Relaxed structures: ScTaFeCo

Films of ScTaFeCo with (110) faces were cut to different thicknesses. Each has the bulk's composition, and bare surfaces. The in-plane lattice was held at the bulk's, and all atoms relaxed.

The (110) surface of ScTaFeCo (P4mm), 4.3 Å film, spin-polarized, relaxed in PBE:
8
Lattice="6.3038 0 0 0 4.3498 0 0 0 15.1749" pbc="T T F"
Sc 3.124 2.175 6.373
Ta 0.007 2.175 6.488
Co 1.429 0 6.778
Fe 4.896 0 6.789
Co 1.429 2.175 8.397
Fe 4.896 2.175 8.386
Ta 0.007 0 8.687
Sc 3.124 0 8.802

The (110) surface of ScTaFeCo (P4mm), 6.5 Å film, spin-polarized, relaxed in PBE:
12
Lattice="6.3038 0 0 0 4.3498 0 0 0 17.3498" pbc="T T F"
Sc 3.159 2.175 6.302
Ta 6.26 2.175 6.577
Co 1.428 0 6.68
Fe 4.897 0 6.674
Sc 3.166 0 8.675
Ta 6.291 0 8.675
Co 1.472 2.175 8.675
Fe 4.862 2.175 8.675
Co 1.428 0 10.67
Fe 4.897 0 10.675
Ta 6.26 2.175 10.773
Sc 3.159 2.175 11.047

The (110) surface of ScTaFeCo (P4mm), 8.7 Å film, spin-polarized, relaxed in PBE:
16
Lattice="6.3038 0 0 0 4.3498 0 0 0 19.5247" pbc="T T F"
Sc 3.179 2.175 6.285
Ta 6.274 2.175 6.569
Co 1.419 0 6.711
Fe 4.909 0 6.715
Sc 3.152 0 8.63
Co 1.46 2.175 8.628
Fe 4.849 2.175 8.64
Ta 6.278 0 8.686
Ta 6.278 2.175 10.839
Co 1.46 0 10.896
Fe 4.849 0 10.885
Sc 3.152 2.175 10.895
Co 1.419 2.175 12.813
Fe 4.909 2.175 12.81
Ta 6.274 0 12.956
Sc 3.179 0 13.239
